Relaxed structures: ZnSe

Films of ZnSe were cut with (001), (100), (110) or (101) faces. Each has the bulk's composition, and bare surfaces. The in-plane lattice was held at the bulk's, and all atoms relaxed.

ZnSe (P42/mnm), relaxed in r2SCAN+D3(BJ):
{"group": "P4_2/mnm", "cell": {"a": 6.841, "c": 4.018}, "sites": [["Se", "4g", 0.1882, 0.8118, 0], ["Zn", "4f", 0.1733, 0.1733, 0]]}

The (001) surface of ZnSe (P42/mnm), 12.0 Å film, relaxed in r2SCAN:
24
Lattice="6.8893 0 0 0 6.8893 0 0 0 23.0033" pbc="T T F"
Se 2.114 2.114 6.311
Se 4.775 4.775 6.311
Zn 4.414 2.476 6.923
Zn 2.476 4.414 6.923
Zn 1.263 1.263 8.379
Zn 5.626 5.626 8.379
Se 5.64 1.249 8.518
Se 1.249 5.64 8.518
Se 2.158 2.158 10.472
Zn 4.646 2.243 10.522
Zn 2.243 4.646 10.522
Se 4.731 4.731 10.472
Zn 1.201 1.201 12.481
Se 5.603 1.287 12.531
Se 1.287 5.603 12.531
Zn 5.688 5.688 12.481
Se 2.196 2.196 14.485
Se 4.693 4.693 14.485
Zn 4.708 2.181 14.624
Zn 2.181 4.708 14.624
Zn 0.969 0.969 16.08
Zn 5.92 5.92 16.08
Se 5.559 1.33 16.692
Se 1.33 5.559 16.692

The (001) surface of ZnSe (P42/mnm), 12.0 Å film, relaxed in PBEsol:
24
Lattice="6.8588 0 0 0 6.8588 0 0 0 23.0033" pbc="T T F"
Se 2.106 2.106 6.336
Se 4.752 4.752 6.336
Zn 4.393 2.466 6.969
Zn 2.466 4.393 6.969
Zn 1.266 1.266 8.401
Zn 5.593 5.593 8.401
Se 5.628 1.231 8.541
Se 1.231 5.628 8.541
Se 2.156 2.156 10.48
Zn 4.629 2.23 10.526
Zn 2.23 4.629 10.526
Se 4.703 4.703 10.48
Zn 1.2 1.2 12.477
Se 5.585 1.273 12.524
Se 1.273 5.585 12.524
Zn 5.659 5.659 12.477
Se 2.199 2.199 14.462
Se 4.66 4.66 14.462
Zn 4.695 2.164 14.603
Zn 2.164 4.695 14.603
Zn 0.964 0.964 16.035
Zn 5.895 5.895 16.035
Se 5.536 1.323 16.668
Se 1.323 5.536 16.668

The (001) surface of ZnSe (P42/mnm), 12.0 Å film, relaxed in r2SCAN+D3(BJ):
24
Lattice="6.8399 0 0 0 6.8399 0 0 0 23.0033" pbc="T T F"
Se 2.089 2.089 6.304
Se 4.751 4.751 6.304
Zn 4.384 2.455 6.918
Zn 2.455 4.384 6.918
Zn 1.256 1.256 8.381
Zn 5.584 5.584 8.381
Se 5.596 1.244 8.527
Se 1.244 5.596 8.527
Se 2.136 2.136 10.472
Zn 4.611 2.229 10.526
Zn 2.229 4.611 10.526
Se 4.704 4.704 10.472
Zn 1.191 1.191 12.478
Se 5.556 1.284 12.531
Se 1.284 5.556 12.531
Zn 5.649 5.649 12.478
Se 2.176 2.176 14.477
Se 4.664 4.664 14.477
Zn 4.676 2.164 14.622
Zn 2.164 4.676 14.622
Zn 0.965 0.965 16.086
Zn 5.875 5.875 16.086
Se 5.509 1.331 16.699
Se 1.331 5.509 16.699

The (100) surface of ZnSe (P42/mnm), 10.3 Å film, relaxed in r2SCAN:
12
Lattice="6.8893 0 0 0 4.0294 0 0 0 20.902" pbc="T T F"
Se 5.553 0 6.436
Zn 0.898 0 7.119
Se 2.184 2.015 7.416
Zn 4.792 2.015 7.532
Zn 2.34 2.015 9.906
Se 4.818 2.015 10.034
Se 1.373 0 10.868
Zn 5.785 0 10.996
Zn 1.347 0 13.37
Se 5.629 0 13.486
Zn 4.342 2.015 13.783
Se 2.108 2.015 14.466

The (100) surface of ZnSe (P42/mnm), 10.3 Å film, relaxed in PBEsol:
12
Lattice="6.8588 0 0 0 4.0033 0 0 0 20.902" pbc="T T F"
Se 5.532 0 6.457
Zn 0.9 0 7.149
Se 2.197 2.002 7.421
Zn 4.788 2.002 7.571
Zn 2.308 2.002 9.895
Se 4.769 2.002 10.05
Se 1.34 0 10.852
Zn 5.737 0 11.007
Zn 1.359 0 13.331
Se 5.626 0 13.481
Zn 4.329 2.002 13.753
Se 2.102 2.002 14.445

The (100) surface of ZnSe (P42/mnm), 10.3 Å film, relaxed in r2SCAN+D3(BJ):
12
Lattice="6.8399 0 0 0 4.0189 0 0 0 20.902" pbc="T T F"
Se 5.495 0 6.426
Zn 0.875 0 7.14
Se 2.156 2.009 7.439
Zn 4.75 2.009 7.53
Zn 2.346 2.009 9.918
Se 4.815 2.009 10.021
Se 1.395 0 10.881
Zn 5.766 0 10.984
Zn 1.33 0 13.372
Se 5.576 0 13.463
Zn 4.295 2.009 13.762
Se 2.076 2.009 14.476

The (110) surface of ZnSe (P42/mnm), 12.1 Å film, relaxed in r2SCAN:
20
Lattice="9.7429 0 0 0 4.0294 0 0 0 24.1752" pbc="T T F"
Se 4.871 2.015 6.349
Zn 0 0 6.894
Zn 4.871 0 7.476
Se 0 2.015 7.908
Se 3.021 0 9.552
Se 6.721 0 9.552
Zn 1.836 2.015 10.003
Zn 7.907 2.015 10.003
Zn 4.871 0 11.154
Se 0 2.015 11.609
Se 4.871 2.015 12.567
Zn 0 0 13.021
Zn 3.035 2.015 14.173
Zn 6.708 2.015 14.173
Se 1.85 0 14.624
Se 7.893 0 14.624
Se 4.871 2.015 16.267
Zn 0 0 16.7
Zn 4.871 0 17.281
Se 0 2.015 17.826

The (110) surface of ZnSe (P42/mnm), 12.1 Å film, relaxed in PBEsol:
20
Lattice="9.6998 0 0 0 4.0033 0 0 0 24.1752" pbc="T T F"
Se 4.85 2.002 6.4
Zn 0 0 6.914
Zn 4.85 0 7.569
Se 0 2.002 7.979
Se 3.034 0 9.558
Se 6.666 0 9.558
Zn 1.817 2.002 9.969
Zn 7.882 2.002 9.969
Zn 4.85 0 11.189
Se 0 2.002 11.588
Se 4.85 2.002 12.587
Zn 0 0 12.986
Zn 3.032 2.002 14.206
Zn 6.667 2.002 14.206
Se 1.816 0 14.617
Se 7.884 0 14.617
Se 4.85 2.002 16.196
Zn 0 0 16.606
Zn 4.85 0 17.261
Se 0 2.002 17.775

The (110) surface of ZnSe (P42/mnm), 12.1 Å film, relaxed in r2SCAN+D3(BJ):
20
Lattice="9.6731 0 0 0 4.0189 0 0 0 24.1752" pbc="T T F"
Se 4.837 2.009 6.382
Zn 0 0 6.91
Zn 4.837 0 7.519
Se 0 2.009 7.931
Se 2.997 0 9.559
Se 6.676 0 9.559
Zn 1.816 2.009 10.005
Zn 7.857 2.009 10.005
Zn 4.837 0 11.159
Se 0 2.009 11.619
Se 4.837 2.009 12.556
Zn 0 0 13.016
Zn 3.02 2.009 14.17
Zn 6.653 2.009 14.17
Se 1.84 0 14.616
Se 7.833 0 14.616
Se 4.837 2.009 16.244
Zn 0 0 16.656
Zn 4.837 0 17.265
Se 0 2.009 17.793

The (101) surface of ZnSe (P42/mnm), 10.4 Å film, relaxed in r2SCAN:
24
Lattice="6.8893 0 0 0 7.9811 0 0 0 21.1996" pbc="T T F"
Se 1.269 3.1 6.222
Se 2.176 7.091 6.222
Zn 5.998 3.084 7.117
Zn 4.336 7.075 7.117
Zn 1.463 1.013 7.518
Zn 1.982 5.003 7.518
Se 5.784 0.777 7.93
Se 4.55 4.768 7.93
Se 2.288 1.251 9.824
Se 1.157 5.241 9.824
Zn 4.754 1.017 10.142
Zn 5.58 5.007 10.142
Zn 1.309 3.096 11.057
Zn 2.135 7.087 11.057
Se 5.732 2.862 11.376
Se 4.602 6.853 11.376
Se 2.339 3.336 13.27
Se 1.105 7.326 13.27
Zn 4.908 3.1 13.681
Zn 5.426 7.091 13.681
Zn 2.553 1.029 14.083
Zn 0.891 5.02 14.083
Se 4.713 1.013 14.978
Se 5.621 5.004 14.978

The (101) surface of ZnSe (P42/mnm), 10.4 Å film, relaxed in PBEsol:
24
Lattice="6.8588 0 0 0 7.9416 0 0 0 21.1996" pbc="T T F"
Se 1.262 3.091 6.234
Se 2.168 7.061 6.234
Zn 5.975 3.099 7.151
Zn 4.314 7.07 7.151
Zn 1.458 1.015 7.533
Zn 1.971 4.986 7.533
Se 5.778 0.795 7.954
Se 4.51 4.766 7.954
Se 2.29 1.241 9.823
Se 1.14 5.211 9.823
Zn 4.742 1.013 10.152
Zn 5.546 4.984 10.152
Zn 1.313 3.079 11.047
Zn 2.117 7.05 11.047
Se 5.719 2.852 11.376
Se 4.569 6.823 11.376
Se 2.349 3.298 13.246
Se 1.081 7.269 13.246
Zn 4.888 3.078 13.667
Zn 5.4 7.049 13.667
Zn 2.545 0.993 14.048
Zn 0.884 4.964 14.048
Se 4.691 1.002 14.966
Se 5.597 4.973 14.966

The (101) surface of ZnSe (P42/mnm), 10.4 Å film, relaxed in r2SCAN+D3(BJ):
24
Lattice="6.8399 0 0 0 7.9332 0 0 0 21.1996" pbc="T T F"
Se 1.216 3.08 6.206
Se 2.204 7.046 6.206
Zn 5.926 2.993 7.166
Zn 4.334 6.959 7.166
Zn 1.501 1.012 7.502
Zn 1.919 4.978 7.502
Se 5.797 0.69 7.985
Se 4.463 4.657 7.985
Se 2.324 1.286 9.794
Se 1.096 5.253 9.794
Zn 4.765 0.962 10.181
Zn 5.495 4.929 10.181
Zn 1.345 3.126 11.019
Zn 2.075 7.093 11.019
Se 5.744 2.802 11.405
Se 4.516 6.769 11.405
Se 2.377 3.398 13.215
Se 1.043 7.365 13.215
Zn 4.921 3.077 13.697
Zn 5.339 7.043 13.697
Zn 2.506 1.096 14.034
Zn 0.914 5.062 14.034
Se 4.636 1.009 14.994
Se 5.624 4.975 14.994
